Relaxed structures from a DFT study of Ge on Si's site in RuSi (P213)

They can include metastable forms and reference structures, such as a clean host or a free molecule. Learned potentials proposed many of the starting structures, and made any amorphous part.

A periodic cell (GeRu36Si35), relaxed in r2SCAN:
72
Lattice="0 -4.7051 -9.4102 -9.4102 0 4.7051 -4.7051 9.4102 0" pbc="T T T"
Ru -5.279 2.893 -7.618
Si -2.775 -2.76 -7.472
Si -5.115 -4.304 -6.644
Si -5.118 0.408 -6.644
Si -5.132 5.096 -6.65
Ru -7.611 -0.561 -6.487
Ru -2.911 -0.558 -6.491
Ru -7.614 4.145 -6.49
Ru -6.488 -2.927 -5.285
Ru -1.787 -2.917 -5.271
Ru -11.195 1.786 -5.268
Ru -6.491 1.789 -5.264
Si -9.014 -1.943 -5.13
Si -4.292 -1.94 -5.118
Si -8.996 2.767 -5.111
Si -4.296 2.768 -5.114
Si -11.349 -0.411 -4.298
Si -6.63 -0.402 -4.291
Si -1.937 -0.41 -4.291
Si -11.351 4.278 -4.308
Si -6.643 4.295 -4.291
Ru -8.875 -4.172 -4.176
Ru -8.843 0.562 -4.141
Ru -4.135 0.57 -4.143
Ru -8.846 5.268 -4.141
Ru -4.14 5.274 -4.149
Ru -9.991 -1.797 -2.921
Ru -5.242 -1.785 -2.915
Ru -9.977 2.907 -2.913
Ru -5.271 2.909 -2.913
Ru -5.273 7.611 -2.916
Ge -7.481 -2.769 -2.773
Si -12.178 1.936 -2.766
Si -7.473 1.944 -2.764
Si -2.768 1.95 -2.773
Si -7.474 6.651 -2.769
Si -9.824 0.405 -1.939
Si -5.114 0.414 -1.935
Si -9.814 5.108 -1.928
Si -5.118 5.114 -1.944
Ru -2.908 -0.555 -1.787
Ru -7.611 -0.531 -1.77
Ru -12.326 4.13 -1.785
Ru -7.614 4.145 -1.788
Ru -2.912 4.151 -1.792
Ru -11.194 1.786 -0.564
Ru -6.492 1.793 -0.558
Ru -1.801 1.791 -0.572
Ru -6.491 6.489 -0.567
Ru -11.179 6.489 -0.536
Si -9.002 -1.925 -0.403
Si -8.997 2.77 -0.409
Si -4.292 2.769 -0.411
Si -8.989 7.474 -0.406
Si -4.297 7.472 -0.413
Si -6.638 -0.408 0.422
Si -11.349 4.29 0.413
Si -6.638 4.293 0.411
Si -6.641 8.997 0.411
Ru -8.845 0.569 0.567
Ru -4.139 0.563 0.563
Ru -8.835 5.268 0.567
Ru -4.138 5.268 0.559
Ru -9.975 2.909 1.791
Ru -5.269 2.909 1.79
Ru -9.967 7.609 1.796
Si -7.472 1.947 1.933
Si -12.172 6.642 1.936
Si -7.474 6.646 1.943
Si -9.827 0.402 2.769
Si -9.819 5.111 2.77
Ru -12.319 8.84 2.906

A periodic cell (GeRu80Si79), relaxed in r2SCAN:
160
Lattice="4.7051 9.4102 9.4102 9.4102 -4.7051 9.4102 4.7051 9.4102 -9.4102" pbc="T T T"
Ru 6.484 8.827 -6.491
Si 5.112 7.466 -5.12
Si 7.469 8.994 -4.294
Si 7.473 13.707 -4.283
Ru 5.268 5.267 -4.14
Ru 5.268 9.976 -4.144
Ru 4.139 7.622 -2.92
Ru 8.845 7.621 -2.921
Ru 8.85 12.325 -2.913
Si 6.643 6.643 -2.77
Si 6.646 11.347 -2.768
Si 4.291 5.116 -1.94
Si 8.994 5.116 -1.941
Si 8.997 9.821 -1.938
Si 8.997 14.526 -1.939
Ru 6.491 4.14 -1.788
Ru 6.492 8.846 -1.791
Ru 11.198 8.846 -1.79
Ru 2.919 1.778 -0.584
Ru 7.621 6.494 -0.569
Ru 12.313 6.491 -0.575
Ru 7.62 11.196 -0.565
Si 5.117 2.763 -0.418
Si 5.117 7.473 -0.417
Si 9.822 7.469 -0.418
Si 9.822 12.175 -0.416
Si 2.778 4.304 0.41
Si 7.472 4.293 0.411
Si 12.172 4.287 0.408
Si 7.47 8.996 0.411
Si 12.172 8.999 0.408
Si 7.469 13.699 0.413
Ru 0.534 0.532 0.535
Ru 5.273 5.274 0.565
Ru 9.971 5.265 0.564
Ru 5.268 9.972 0.564
Ru 9.973 9.973 0.564
Ru 9.973 14.674 0.562
Ru 4.166 2.932 1.785
Ru 8.845 2.914 1.785
Ru 4.139 7.622 1.786
Ru 8.845 7.621 1.785
Ru 13.532 7.624 1.777
Ru 8.844 12.325 1.786
Ru 8.836 17.017 1.786
Ge 1.931 1.932 1.929
Si 6.644 1.94 1.936
Si 6.645 6.645 1.936
Si 11.341 6.643 1.935
Si 6.643 11.347 1.936
Si 11.348 11.348 1.936
Si 11.348 16.046 1.935
Si 4.302 0.407 2.779
Si 4.296 5.125 2.769
Si 8.995 5.115 2.765
Si 13.685 5.1 2.759
Si 8.995 9.821 2.765
Si 13.698 9.821 2.764
Si 8.994 14.525 2.765
Ru 6.499 4.145 2.916
Ru 11.196 4.138 2.916
Ru 6.493 8.845 2.915
Ru 11.195 8.845 2.916
Ru 11.197 13.548 2.915
Ru 7.623 1.788 4.138
Ru 12.323 1.785 4.14
Ru 7.623 6.494 4.139
Ru 12.327 6.494 4.136
Ru 7.62 11.197 4.138
Ru 12.326 11.197 4.138
Ru 12.326 15.899 4.139
Ru 2.932 1.787 4.164
Si 5.127 2.768 4.294
Si 9.823 2.763 4.289
Si 5.118 7.471 4.29
Si 9.823 7.469 4.288
Si 14.523 7.483 4.3
Si 9.821 12.174 4.288
Si 14.526 12.177 4.29
Si 7.473 -0.414 5.118
Si 7.473 4.293 5.118
Si 12.176 4.293 5.116
Si 7.47 8.995 5.117
Si 12.175 8.997 5.118
Si 7.469 13.7 5.118
Si 12.174 13.7 5.117
Ru 5.275 0.562 5.274
Ru 9.973 0.56 5.271
Ru 5.27 5.267 5.27
Ru 9.975 5.266 5.269
Ru 5.266 9.971 5.267
Ru 9.974 9.972 5.27
Ru 14.677 9.976 5.276
Ru 14.677 14.676 5.269
Ru 8.844 -1.791 6.49
Ru 8.846 2.915 6.491
Ru 4.138 7.619 6.49
Ru 8.847 7.617 6.49
Ru 13.547 7.621 6.494
Ru 8.845 12.326 6.488
Ru 13.546 12.326 6.492
Si 6.64 -2.766 6.637
Si 6.647 1.939 6.643
Si 11.348 1.938 6.641
Si 6.646 6.638 6.639
Si 11.347 6.643 6.642
Si 6.643 11.347 6.635
Si 11.347 11.349 6.642
Si 16.053 11.348 6.643
Si 8.998 0.41 7.472
Si 8.998 5.115 7.47
Si 13.701 5.118 7.469
Si 8.998 9.816 7.467
Si 13.7 9.821 7.473
Ru 11.2 -0.568 7.623
Ru 6.495 4.14 7.621
Ru 11.198 4.14 7.621
Ru 6.493 8.836 7.609
Ru 11.197 8.844 7.623
Ru 15.902 8.842 7.622
Ru 15.899 13.547 7.62
Ru 7.623 1.787 8.844
Ru 12.327 1.791 8.841
Ru 7.622 6.491 8.843
Ru 12.325 6.492 8.844
Ru 12.323 11.197 8.844
Ru 17.028 11.193 8.842
Si 9.806 -1.947 8.978
Si 9.824 2.764 8.995
Si 5.113 7.467 8.99
Si 9.822 7.47 8.996
Si 14.526 7.469 8.995
Si 14.525 12.173 8.993
Si 7.471 4.29 9.822
Si 12.175 4.292 9.822
Si 7.464 8.981 9.807
Si 12.173 8.996 9.825
Ru 9.977 0.56 9.975
Ru 9.973 5.267 9.975
Ru 9.971 9.971 9.979
Ru 14.677 9.97 9.974
Ru 8.845 2.914 11.196
Ru 8.842 7.621 11.198
Ru 13.549 7.619 11.196
Si 11.348 1.939 11.349
Si 11.348 6.642 11.347
Si 16.048 11.345 11.348
Si 8.995 5.115 12.175
Si 13.701 5.116 12.175
Si 13.701 9.819 12.176
Ru 11.197 -0.539 12.343
Ru 11.196 4.14 12.325
Ru 11.201 8.843 12.327
Ru 15.902 8.843 12.326
Ru 12.325 6.492 13.549
Ru 12.326 1.793 13.553
Si 9.822 7.469 13.699
Si 14.526 7.469 13.698
Si 12.174 4.291 14.527
Si 13.697 5.112 16.879

A periodic cell (GeRu36Si35), relaxed in HSE06:
72
Lattice="0 -4.7051 -9.4102 -9.4102 0 4.7051 -4.7051 9.4102 0" pbc="T T T"
Ru -5.29 2.908 -7.63
Si -2.771 -2.757 -7.469
Si -5.128 5.094 -6.652
Si -5.111 -4.306 -6.647
Si -5.113 0.406 -6.647
Ru -7.624 -0.575 -6.475
Ru -2.924 -0.572 -6.479
Ru -7.627 4.132 -6.479
Ru -6.477 -2.938 -5.297
Ru -1.777 -2.928 -5.282
Ru -11.185 1.775 -5.28
Ru -6.481 1.778 -5.276
Si -9.016 -1.947 -5.127
Si -4.294 -1.945 -5.115
Si -8.999 2.762 -5.108
Si -4.299 2.764 -5.11
Si -11.352 -0.409 -4.303
Si -6.634 -0.399 -4.296
Si -1.941 -0.407 -4.296
Si -11.355 4.281 -4.313
Si -6.647 4.298 -4.296
Ru -8.863 -4.161 -4.163
Ru -8.831 0.573 -4.128
Ru -4.123 0.581 -4.13
Ru -8.834 5.278 -4.128
Ru -4.128 5.284 -4.136
Ru -10.003 -1.783 -2.933
Ru -5.254 -1.77 -2.927
Ru -9.988 2.921 -2.925
Ru -5.282 2.923 -2.926
Ru -5.284 7.625 -2.928
Ge -7.477 -2.765 -2.769
Si -12.175 1.94 -2.762
Si -7.47 1.948 -2.76
Si -2.764 1.954 -2.769
Si -7.471 6.655 -2.765
Si -9.82 0.404 -1.941
Si -5.109 0.412 -1.937
Si -9.81 5.106 -1.93
Si -5.113 5.112 -1.947
Ru -2.921 -0.568 -1.776
Ru -7.624 -0.545 -1.759
Ru -12.339 4.116 -1.774
Ru -7.626 4.132 -1.776
Ru -2.924 4.138 -1.78
Ru -11.184 1.776 -0.575
Ru -6.481 1.782 -0.569
Ru -1.79 1.78 -0.584
Ru -6.481 6.479 -0.579
Ru -11.169 6.478 -0.548
Si -9.005 -1.929 -0.4
Si -9 2.765 -0.405
Si -4.294 2.765 -0.408
Si -8.991 7.469 -0.403
Si -4.3 7.467 -0.409
Si -6.641 -0.405 0.417
Si -11.353 4.293 0.408
Si -6.642 4.296 0.406
Si -6.645 9 0.405
Ru -8.833 0.58 0.58
Ru -4.128 0.574 0.576
Ru -8.823 5.279 0.58
Ru -4.126 5.279 0.572
Ru -9.986 2.924 1.779
Ru -5.28 2.924 1.778
Ru -9.978 7.624 1.784
Si -7.468 1.95 1.937
Si -12.169 6.645 1.939
Si -7.47 6.649 1.947
Si -9.822 0.4 2.766
Si -9.815 5.109 2.768
Ru -12.332 8.826 2.918

A periodic cell (GeRu36Si35), relaxed in DD-RSH-CAM:
72
Lattice="0 -4.7051 -9.4102 -9.4102 0 4.7051 -4.7051 9.4102 0" pbc="T T T"
Ru -5.282 2.901 -7.623
Si -2.773 -2.759 -7.47
Si -5.131 5.096 -6.651
Si -5.114 -4.304 -6.645
Si -5.116 0.408 -6.645
Ru -7.617 -0.568 -6.483
Ru -2.917 -0.565 -6.487
Ru -7.62 4.138 -6.487
Ru -6.484 -2.932 -5.29
Ru -1.784 -2.922 -5.275
Ru -11.192 1.781 -5.272
Ru -6.487 1.784 -5.269
Si -9.015 -1.945 -5.128
Si -4.293 -1.942 -5.116
Si -8.998 2.765 -5.11
Si -4.298 2.766 -5.112
Si -11.35 -0.41 -4.301
Si -6.632 -0.401 -4.294
Si -1.939 -0.409 -4.294
Si -11.353 4.279 -4.311
Si -6.645 4.296 -4.294
Ru -8.87 -4.167 -4.17
Ru -8.838 0.567 -4.135
Ru -4.13 0.575 -4.137
Ru -8.841 5.272 -4.135
Ru -4.135 5.278 -4.143
Ru -9.994 -1.789 -2.926
Ru -5.245 -1.777 -2.92
Ru -9.98 2.915 -2.918
Ru -5.274 2.917 -2.918
Ru -5.276 7.619 -2.921
Ge -7.479 -2.768 -2.771
Si -12.176 1.937 -2.764
Si -7.471 1.945 -2.762
Si -2.765 1.951 -2.771
Si -7.472 6.652 -2.767
Si -9.823 0.405 -1.939
Si -5.112 0.414 -1.935
Si -9.813 5.108 -1.928
Si -5.116 5.114 -1.945
Ru -2.914 -0.562 -1.784
Ru -7.617 -0.539 -1.767
Ru -12.332 4.123 -1.782
Ru -7.62 4.138 -1.784
Ru -2.917 4.144 -1.788
Ru -11.19 1.781 -0.568
Ru -6.488 1.788 -0.562
Ru -1.797 1.786 -0.577
Ru -6.487 6.485 -0.571
Ru -11.176 6.484 -0.541
Si -9.004 -1.927 -0.401
Si -8.999 2.768 -0.407
Si -4.293 2.767 -0.409
Si -8.99 7.472 -0.404
Si -4.299 7.47 -0.411
Si -6.639 -0.407 0.419
Si -11.351 4.291 0.41
Si -6.639 4.294 0.408
Si -6.643 8.998 0.407
Ru -8.84 0.573 0.573
Ru -4.134 0.568 0.569
Ru -8.83 5.272 0.573
Ru -4.132 5.272 0.565
Ru -9.978 2.917 1.786
Ru -5.272 2.917 1.785
Ru -9.97 7.617 1.791
Si -7.47 1.948 1.936
Si -12.17 6.643 1.938
Si -7.472 6.647 1.945
Si -9.825 0.402 2.768
Si -9.817 5.111 2.769
Ru -12.325 8.833 2.91
